Crystal record: W2Ru5Co (Amm2)

The starting structure is that of WRu3 (P6_3/mmc), with 1/6 of the Ru replaced by Co in one ordered arrangement.

Our DFT code relaxed the cell in r2SCAN, with our DFT code's soft PAW datasets, plane waves to 500 eV, Gaussian smearing of 0.1 eV. A copy was also relaxed with the hybrid HSE06 (our DFT code), PBEsol (our DFT code) and the machine-learned potential PET-OMat-S.

Computing times, on virtual CPUs of a shared AMD EPYC server
Method | k-points | One run
r2SCAN (our DFT code) | 9×8×8 | 2.3 min on 1 CPU
PBEsol (our DFT code) | 9×8×8 | 90 s on 1 CPU
OFR2 (VASP) | 9×8×8 | not given
r2SCAN+rVV10 (our DFT code) | 9×8×8 | 2.1 min on 2 CPUs
HSE06 (our DFT code) | 7×7×7 | 80 s on 6 CPUs
HSE12 (our DFT code) | 7×7×7 | 94 s on 6 CPUs
PET-OMat-S | n/a | under 1 s on 1 CPU
One run is the wall time to compute the 8-atom cell from scratch, at fixed geometry with those k-points, plus any analysis of its bands, orbitals and charges, which differs between methods.

The properties listed below are for a state with no moment on Co. HSE06 tends to make a metal's bands too wide and its moments too large, so a GGA is often nearer to measurement. The density of states is a broadened average over interpolated bands, and can be 20% or more from the value at the Fermi level itself. A review of the runs doubts the density of states from r2SCAN (our DFT code) and r2SCAN+rVV10 (our DFT code), as the average over energy may be far from the value at the Fermi level itself, and can even change the other way.

{"space_group": "Amm2 (No. 38)", "abc_angstrom": [4.292, 5.422, 9.374], "angles": [90, 90, 90], "sites": [["Co", "2a", 0, 0, 0.1655], ["Ru", "4e", 0.5, 0.2435, 0.0855], ["Ru", "2b", 0.5, 0, 0.834], ["Ru", "4d", 0, 0.2471, 0.4179], ["W", "2a", 0, 0, 0.6651], ["W", "2b", 0.5, 0, 0.3286]]}

At 0 K, PBEsol finds no imaginary vibration at the zone centre.

Property | r2SCAN | HSE06 | PBEsol | PET-OMat-S
Formation energy (eV/atom) | −0.019 | 0.011 | −0.066 | −0.061
Volume per atom (Å³) | 13.63 | 13.42 | 13.47 | 13.87
Bulk modulus (GPa) | 327 | n/a | 334 | 285
Density of states at E_F (states/eV per atom) | 0.84 | 0.54 | 0.90 | n/a
Shear modulus (GPa) | 176 | n/a | 181 | 142
Debye temperature from elasticity (K) | 488 | n/a | 494 | 440
Highest phonon at Γ (cm⁻¹) | n/a | n/a | 262 | 253

It has no band gap in r2SCAN. It has none in HSE06 or HSE12 either.